Trigonal PbSrNF from first principles

This crystal was derived from BaSrNF (R3m; itself made from Ba2NF by substitution) by replacing Ba by Pb.

How was it computed?
Structure relaxed by PBEsol in the program VASP. Also run on that structure: the hybrid HSE06@PBE (GPAW) and GLLB-SC (GPAW). Relaxed separately: the machine-learned potential SevenNet-0.

Computing times, on virtual CPUs of a shared server
Method | k-points | One run
PBEsol (VASP) | 11×11×11 | not given
GLLB-SC (GPAW) | 11×11×11 | 8.1 min on 2 CPUs
MS2 (VASP) | 11×11×11 | not given
HSE06@PBE (GPAW) | 6×6×6 | 21 min on 4 CPUs
SevenNet-0 | n/a | under 1 s on 1 CPU
One run is the wall time to compute the 4-atom cell from scratch, at fixed geometry with those k-points, plus any analysis of its bands, orbitals and charges, which differs between methods.

Spin-orbit coupling is left out of the properties listed below, though the crystal holds Pb. In PBEsol, the valence edge lies off the points of symmetry and was only roughly located, which at times puts the hole mass 10% or more off.

Where are the atoms?
The crystal is trigonal (R3m). Its primitive cell in extended XYZ format, in Å:
4
Lattice="1.8188 3.1502 0 -1.8188 3.1502 0 0 -2.1001 6.9442" pbc="T T T"
N 0 2.1 3.593
F 0 4.2 6.297
Sr 0 0 5.152
Pb 0 4.2 2.319

Sr has 3 F at 2.39 and 3 N at 2.62 Å; Pb has 3 N at 2.46 Å.

What is known of its stability?
At 0 K, SevenNet-0 finds no imaginary vibration in a supercell of 16 atoms.

What does the calculation predict?
Property | Method and value
Band gap (eV) | PBEsol gives 1.48, HSE06@PBE gives 2.36, GLLB-SC gives 3.15
Formation energy (eV/atom) | PBEsol gives −1.508, SevenNet-0 gives −1.410
Volume per atom (Å³) | PBEsol gives 19.89, SevenNet-0 gives 23.33
Bulk modulus (GPa) | SevenNet-0 gives 16
Harmonic-mean electron mass (m_e) | PBEsol gives 0.261, GLLB-SC gives 0.337
Harmonic-mean hole mass (m_e) | PBEsol gives 1.84

In PBEsol the gap is nearly direct; the valence edge is mainly N p.